Relaxed structures: Nb2Se

Sheets with different numbers of (001) layers were taken from layered Nb2Se, stacked as in the bulk. Each sheet stands free in vacuum, and its atoms and in-plane lattice relaxed.

Nb2Se (P4/nmm), relaxed in rev-vdW-DF2 (Quantum ESPRESSO):
{"group": "P4/nmm", "origin": 2, "cell": {"a": 3.385, "c": 9.908}, "sites": [["Nb", "2c", 0.25, 0.25, 0.2431], ["Nb", "2c", 0.25, 0.25, 0.9244], ["Se", "2c", 0.25, 0.25, 0.6372]]}

A sheet of Nb2Se (P4/nmm), 1 layer, relaxed in r2SCAN+D3(BJ) (VASP):
6
Lattice="3.3766 0 0 0 3.3766 0 0 0 20.1861" pbc="T T F"
Se 0 1.688 6.501
Nb 1.688 0 7.685
Nb 0 1.688 9.339
Nb 1.688 0 10.847
Nb 0 1.688 12.501
Se 1.688 0 13.685

A sheet of Nb2Se (P4/nmm), 1 layer, relaxed in rev-vdW-DF2 (Quantum ESPRESSO):
6
Lattice="3.3799 0 0 0 3.3799 0 0 0 20.1861" pbc="T T F"
Se 0 1.69 6.489
Nb 1.69 0 7.692
Nb 0 1.69 9.345
Nb 1.69 0 10.841
Nb 0 1.69 12.494
Se 1.69 0 13.697

A sheet of Nb2Se (P4/nmm), 2 layers, relaxed in r2SCAN+D3(BJ) (VASP):
12
Lattice="3.3769 0 0 0 3.3769 0 0 0 30.0371" pbc="T T F"
Se 0 1.688 6.489
Nb 1.688 0 7.677
Nb 0 1.688 9.326
Nb 1.688 0 10.835
Nb 0 1.688 12.502
Se 1.688 0 13.659
Se 0 1.688 16.378
Nb 1.688 0 17.535
Nb 0 1.688 19.203
Nb 1.688 0 20.711
Nb 0 1.688 22.36
Se 1.688 0 23.548

A sheet of Nb2Se (P4/nmm), 2 layers, relaxed in rev-vdW-DF2 (Quantum ESPRESSO):
12
Lattice="3.3818 0 0 0 3.3818 0 0 0 30.0371" pbc="T T F"
Se 0 1.691 6.448
Nb 1.691 0 7.657
Nb 0 1.691 9.303
Nb 1.691 0 10.8
Nb 0 1.691 12.464
Se 1.691 0 13.652
Se 0 1.691 16.385
Nb 1.691 0 17.573
Nb 0 1.691 19.237
Nb 1.691 0 20.734
Nb 0 1.691 22.381
Se 1.691 0 23.589

A sheet of Nb2Se (P4/nmm), 3 layers, relaxed in r2SCAN+D3(BJ) (VASP):
18
Lattice="3.3767 0 0 0 3.3767 0 0 0 39.8881" pbc="T T F"
Se 0 1.688 6.479
Nb 1.688 0 7.666
Nb 0 1.688 9.315
Nb 1.688 0 10.824
Nb 0 1.688 12.493
Se 1.688 0 13.648
Se 0 1.688 16.365
Nb 1.688 0 17.525
Nb 0 1.688 19.19
Nb 1.688 0 20.699
Nb 0 1.688 22.364
Se 1.688 0 23.523
Se 0 1.688 26.24
Nb 1.688 0 27.395
Nb 0 1.688 29.064
Nb 1.688 0 30.573
Nb 0 1.688 32.223
Se 1.688 0 33.409

A sheet of Nb2Se (P4/nmm), 3 layers, relaxed in rev-vdW-DF2 (Quantum ESPRESSO):
18
Lattice="3.3827 0 0 0 3.3827 0 0 0 39.8881" pbc="T T F"
Se 0 1.691 6.404
Nb 1.691 0 7.613
Nb 0 1.691 9.259
Nb 1.691 0 10.755
Nb 0 1.691 12.42
Se 1.691 0 13.606
Se 0 1.691 16.344
Nb 1.691 0 17.535
Nb 0 1.691 19.195
Nb 1.691 0 20.693
Nb 0 1.691 22.353
Se 1.691 0 23.544
Se 0 1.691 26.282
Nb 1.691 0 27.468
Nb 0 1.691 29.133
Nb 1.691 0 30.629
Nb 0 1.691 32.276
Se 1.691 0 33.484
